Relaxed structures: Ti4AlN3

The amount of Pb in Ti4AlN3 was varied, by putting it in place of one Al atom in cells of 64 and 32 atoms. In each cell the atoms and the lattice relaxed.

Ti4AlN3 (P63/mmc), relaxed in r2SCAN+rVV10 (our DFT code):
{"group": "P6_3/mmc", "cell": {"a": 2.974, "c": 23.375}, "sites": [["Al", "2c", "1/3", "2/3", 0.25], ["N", "2a", 0, 0, 0], ["N", "4f", "1/3", "2/3", 0.6052], ["Ti", "4e", 0, 0, 0.1543], ["Ti", "4f", "1/3", "2/3", 0.0537]]}

Pb substituting for Al in Ti4AlN3 (P63/mmc), 12.5% Pb, relaxed in r2SCAN (our DFT code):
{"group": "P-6m2", "cell": {"a": 5.977, "c": 23.481}, "sites": [["Al", "1f", "2/3", "1/3", 0.5], ["Al", "3j", 0.5005, 0.0011, 0], ["Al", "3k", 0.1667, 0.3333, 0.5], ["N", "2g", 0, 0, 0.356], ["N", "2h", "1/3", "2/3", 0.2512], ["N", "2i", "2/3", "1/3", 0.1467], ["N", "6n", 0, 0.5, 0.356], ["N", "6n", 0.1667, 0.3334, 0.1463], ["N", "6n", 0.3332, 0.1666, 0.2511], ["Pb", "1a", 0, 0, 0], ["Ti", "2g", 0, 0, 0.1979], ["Ti", "2h", "1/3", "2/3", 0.0969], ["Ti", "2h", "1/3", "2/3", 0.4046], ["Ti", "2i", "2/3", "1/3", 0.3046], ["Ti", "6n", 0.0008, 0.5004, 0.1978], ["Ti", "6n", 0.1666, 0.3333, 0.3047], ["Ti", "6n", 0.3334, 0.1667, 0.4046], ["Ti", "6n", 0.3366, 0.1683, 0.0981]]}

Pb substituting for Al in Ti4AlN3 (P63/mmc), 12.5% Pb, relaxed in PBEsol (our DFT code):
{"group": "P-6m2", "cell": {"a": 5.942, "c": 23.334}, "sites": [["Al", "1f", "2/3", "1/3", 0.5], ["Al", "3j", 0.5002, 0.0004, 0], ["Al", "3k", 0.1667, 0.3334, 0.5], ["N", "2g", 0, 0, 0.3562], ["N", "2h", "1/3", "2/3", 0.2512], ["N", "2i", "2/3", "1/3", 0.1466], ["N", "6n", 0.1667, 0.3335, 0.1461], ["N", "6n", 0.3332, 0.1666, 0.2511], ["N", "6n", 0.5, 0, 0.3562], ["Pb", "1a", 0, 0, 0], ["Ti", "2g", 0, 0, 0.198], ["Ti", "2h", "1/3", "2/3", 0.0975], ["Ti", "2h", "1/3", "2/3", 0.4042], ["Ti", "2i", "2/3", "1/3", 0.3044], ["Ti", "6n", 0.0008, 0.5004, 0.1979], ["Ti", "6n", 0.1666, 0.3333, 0.3046], ["Ti", "6n", 0.3334, 0.1667, 0.4042], ["Ti", "6n", 0.3362, 0.1681, 0.0985]]}

Pb substituting for Al in Ti4AlN3 (P63/mmc), 12.5% Pb, relaxed in optPBE-vdW (VASP):
{"group": "P-6m2", "cell": {"a": 6.023, "c": 23.595}, "sites": [["Al", "1f", "2/3", "1/3", 0.5], ["Al", "3j", 0.5004, 0.0008, 0], ["Al", "3k", 0.1667, 0.3334, 0.5], ["N", "2g", 0, 0, 0.3565], ["N", "2h", "1/3", "2/3", 0.2513], ["N", "2i", "2/3", "1/3", 0.1465], ["N", "6n", 0.1667, 0.3335, 0.1461], ["N", "6n", 0.3332, 0.1666, 0.2512], ["N", "6n", 0.5, 0, 0.3565], ["Pb", "1a", 0, 0, 0], ["Ti", "2g", 0, 0, 0.198], ["Ti", "2h", "1/3", "2/3", 0.0968], ["Ti", "2h", "1/3", "2/3", 0.4049], ["Ti", "2i", "2/3", "1/3", 0.3047], ["Ti", "6n", 0.0009, 0.5004, 0.1979], ["Ti", "6n", 0.1666, 0.3333, 0.3048], ["Ti", "6n", 0.3334, 0.1667, 0.4049], ["Ti", "6n", 0.3369, 0.1684, 0.0981]]}

Pb substituting for Al in Ti4AlN3 (P63/mmc), 12.5% Pb, relaxed in r2SCAN+rVV10 (our DFT code):
{"group": "P-6m2", "cell": {"a": 5.964, "c": 23.445}, "sites": [["Al", "1f", "2/3", "1/3", 0.5], ["Al", "3j", 0.5006, 0.0012, 0], ["Al", "3k", 0.1665, 0.3331, 0.5], ["N", "2g", 0, 0, 0.356], ["N", "2h", "1/3", "2/3", 0.2512], ["N", "2i", "2/3", "1/3", 0.1467], ["N", "6n", 0, 0.5, 0.3559], ["N", "6n", 0.1667, 0.3335, 0.1463], ["N", "6n", 0.3332, 0.1666, 0.2511], ["Pb", "1a", 0, 0, 0], ["Ti", "2g", 0, 0, 0.1979], ["Ti", "2h", "1/3", "2/3", 0.0968], ["Ti", "2h", "1/3", "2/3", 0.4047], ["Ti", "2i", "2/3", "1/3", 0.3046], ["Ti", "6n", 0.0008, 0.5004, 0.1977], ["Ti", "6n", 0.1666, 0.3332, 0.3046], ["Ti", "6n", 0.3334, 0.1667, 0.4046], ["Ti", "6n", 0.3365, 0.1683, 0.098]]}

Pb substituting for Al in Ti4AlN3 (P63/mmc), 25% Pb, relaxed in r2SCAN (our DFT code):
{"group": "P-6m2", "cell": {"a": 3.003, "c": 46.994}, "sites": [["Al", "1b", 0, 0, 0.5], ["Al", "2h", "1/3", "2/3", 0.2522], ["N", "2g", 0, 0, 0.1805], ["N", "2g", 0, 0, 0.3239], ["N", "2h", "1/3", "2/3", 0.0762], ["N", "2h", "1/3", "2/3", 0.4282], ["N", "2i", "2/3", "1/3", 0.1284], ["N", "2i", "2/3", "1/3", 0.3761], ["Pb", "1a", 0, 0, 0], ["Ti", "2g", 0, 0, 0.1016], ["Ti", "2g", 0, 0, 0.4027], ["Ti", "2h", "1/3", "2/3", 0.1549], ["Ti", "2h", "1/3", "2/3", 0.3495], ["Ti", "2i", "2/3", "1/3", 0.0523], ["Ti", "2i", "2/3", "1/3", 0.2048], ["Ti", "2i", "2/3", "1/3", 0.2997], ["Ti", "2i", "2/3", "1/3", 0.4525]]}

Pb substituting for Al in Ti4AlN3 (P63/mmc), 25% Pb, relaxed in PBEsol (our DFT code):
{"group": "P-6m2", "cell": {"a": 2.986, "c": 46.682}, "sites": [["Al", "1b", 0, 0, 0.5], ["Al", "2h", "1/3", "2/3", 0.2521], ["N", "2g", 0, 0, 0.1805], ["N", "2g", 0, 0, 0.3238], ["N", "2h", "1/3", "2/3", 0.076], ["N", "2h", "1/3", "2/3", 0.4283], ["N", "2i", "2/3", "1/3", 0.1283], ["N", "2i", "2/3", "1/3", 0.3761], ["Pb", "1a", 0, 0, 0], ["Ti", "2g", 0, 0, 0.1017], ["Ti", "2g", 0, 0, 0.4026], ["Ti", "2h", "1/3", "2/3", 0.1548], ["Ti", "2h", "1/3", "2/3", 0.3495], ["Ti", "2i", "2/3", "1/3", 0.0524], ["Ti", "2i", "2/3", "1/3", 0.2045], ["Ti", "2i", "2/3", "1/3", 0.2999], ["Ti", "2i", "2/3", "1/3", 0.4523]]}

Pb substituting for Al in Ti4AlN3 (P63/mmc), 25% Pb, relaxed in optPBE-vdW (VASP):
{"group": "P-6m2", "cell": {"a": 3.027, "c": 47.232}, "sites": [["Al", "1b", 0, 0, 0.5], ["Al", "2h", "1/3", "2/3", 0.2524], ["N", "2g", 0, 0, 0.181], ["N", "2g", 0, 0, 0.3239], ["N", "2h", "1/3", "2/3", 0.0764], ["N", "2h", "1/3", "2/3", 0.4285], ["N", "2i", "2/3", "1/3", 0.1287], ["N", "2i", "2/3", "1/3", 0.3762], ["Pb", "1a", 0, 0, 0], ["Ti", "2g", 0, 0, 0.102], ["Ti", "2g", 0, 0, 0.4028], ["Ti", "2h", "1/3", "2/3", 0.1552], ["Ti", "2h", "1/3", "2/3", 0.3496], ["Ti", "2i", "2/3", "1/3", 0.0526], ["Ti", "2i", "2/3", "1/3", 0.2052], ["Ti", "2i", "2/3", "1/3", 0.2997], ["Ti", "2i", "2/3", "1/3", 0.4527]]}

Pb substituting for Al in Ti4AlN3 (P63/mmc), 25% Pb, relaxed in r2SCAN+rVV10 (our DFT code):
{"group": "P-6m2", "cell": {"a": 2.998, "c": 46.896}, "sites": [["Al", "1b", 0, 0, 0.5], ["Al", "2h", "1/3", "2/3", 0.2521], ["N", "2g", 0, 0, 0.1803], ["N", "2g", 0, 0, 0.3238], ["N", "2h", "1/3", "2/3", 0.076], ["N", "2h", "1/3", "2/3", 0.4282], ["N", "2i", "2/3", "1/3", 0.1282], ["N", "2i", "2/3", "1/3", 0.376], ["Pb", "1a", 0, 0, 0], ["Ti", "2g", 0, 0, 0.1015], ["Ti", "2g", 0, 0, 0.4027], ["Ti", "2h", "1/3", "2/3", 0.1547], ["Ti", "2h", "1/3", "2/3", 0.3494], ["Ti", "2i", "2/3", "1/3", 0.0521], ["Ti", "2i", "2/3", "1/3", 0.2047], ["Ti", "2i", "2/3", "1/3", 0.2995], ["Ti", "2i", "2/3", "1/3", 0.4526]]}
